Relaxed structures: Ga3Al2P4As

Films of Ga3Al2P4As with (11-20) faces were cut to different thicknesses. Each has the bulk's composition, and bare surfaces. Indices refer to the conventional cell of the ordered crystal (R3m). The in-plane lattice was held at the bulk's, and all atoms relaxed.

The (11-20) surface of Ga3Al2P4As (R3m), 3.9 Å film, relaxed in PBE:
20
Lattice="16.1883 -0.0005 0 -0.9522 6.7339 0 0 0 14.9631" pbc="T T F"
As 3.956 1.519 6.151
P 10.62 0.215 6.337
P 13.49 2.839 6.348
P 6.817 4.281 6.335
P 0.138 5.51 6.329
Ga 12.713 0.802 7.216
Al 6.055 2.242 7.209
Al 15.555 3.495 7.248
Ga 8.901 4.911 7.208
Ga 2.22 6.17 7.2
Al 16.031 0.128 7.715
Ga 12.237 4.169 7.747
Ga 9.377 1.544 7.755
Ga 2.696 2.803 7.764
Al 5.579 5.609 7.754
P 7.293 0.915 8.628
P 0.614 2.143 8.634
P 10.143 3.582 8.626
P 13.014 6.206 8.615
As 3.48 4.886 8.812

The (11-20) surface of Ga3Al2P4As (R3m), 5.9 Å film, relaxed in PBE:
30
Lattice="16.1883 -0.0005 0 -0.9522 6.7339 0 0 0 16.9262" pbc="T T F"
As 3.789 1.729 6.171
P 10.479 0.346 6.316
P 13.326 3.022 6.318
P 6.719 4.385 6.333
P -0.067 5.7 6.333
Ga 2.177 6.197 6.798
Ga 12.712 0.826 6.864
Al 6.098 2.19 6.873
Al 15.543 3.502 6.895
Ga 8.945 4.875 6.873
P 7.288 0.877 8.463
Ga 9.692 1.201 8.463
P 0.571 2.188 8.463
Ga 2.982 2.481 8.463
P 10.158 3.571 8.463
Ga 12.547 3.882 8.463
As 3.48 4.914 8.463
Al 5.957 5.22 8.463
P 12.971 6.26 8.463
Al -0.83 6.545 8.463
Al 15.543 3.502 10.031
Ga 12.712 0.826 10.062
Al 6.098 2.19 10.054
Ga 8.945 4.875 10.053
Ga 2.177 6.197 10.128
P 10.479 0.346 10.611
P 13.326 3.022 10.608
P 6.719 4.385 10.593
P -0.067 5.7 10.593
As 3.789 1.729 10.756

The (11-20) surface of Ga3Al2P4As (R3m), 7.9 Å film, relaxed in PBE:
40
Lattice="16.1883 -0.0005 0 -0.9522 6.7339 0 0 0 18.8892" pbc="T T F"
As 3.791 1.728 6.108
P 10.49 0.344 6.322
P 13.309 3.024 6.326
P 6.718 4.391 6.33
P -0.065 5.7 6.319
Ga 2.15 6.247 6.876
Ga 12.686 0.856 6.978
Al 6.041 2.237 6.972
Al 15.489 3.548 7.004
Ga 8.908 4.913 6.982
Ga 2.897 2.561 8.288
Ga 9.631 1.266 8.357
Ga 12.47 3.945 8.366
Al 5.886 5.3 8.354
Al -0.869 6.611 8.357
P 7.252 0.929 8.508
P 0.525 2.233 8.511
P 10.104 3.614 8.523
As 3.43 4.962 8.503
P 12.95 6.295 8.514
P 10.58 0.247 10.367
As 3.906 1.595 10.386
P 13.426 2.928 10.375
P 6.776 4.296 10.382
P 0.049 5.6 10.379
Ga 12.946 0.578 10.523
Al 6.362 1.933 10.535
Al -0.393 3.244 10.532
Ga 9.155 4.633 10.532
Ga 2.421 5.928 10.601
Al 15.965 0.181 11.886
Ga 9.384 1.546 11.908
Ga 12.21 4.223 11.911
Al 5.565 5.604 11.917
Ga 2.626 2.88 12.014
P 7.194 1.024 12.559
P 0.411 2.333 12.57
P 10.013 3.711 12.567
P 12.832 6.391 12.563
As 3.315 5.094 12.781
